Relaxed structures: Ag3Cu3SnSb

In Ag3Cu3SnSb, every Sb atom was replaced by P, Ge or Bi. Each began in the structure of Ag3Cu3SnSb, and the atoms and the lattice relaxed within its symmetry.

Ag3Cu3SnGe (Pmm2), held on the lattice of Ag3Cu3SnSb, relaxed in PBEsol (GPAW):
{"group": "Pmm2", "cell": {"a": 4.46, "b": 5.796, "c": 5.074}, "sites": [["Ag", "1b", 0, 0.5, 0.3132], ["Ag", "2g", 0, 0.2384, 0.8439], ["Cu", "1c", 0.5, 0, 0.6443], ["Cu", "2h", 0.5, 0.2208, 0.173], ["Ge", "1a", 0, 0, 0.3377], ["Sn", "1d", 0.5, 0.5, 0.6711]]}
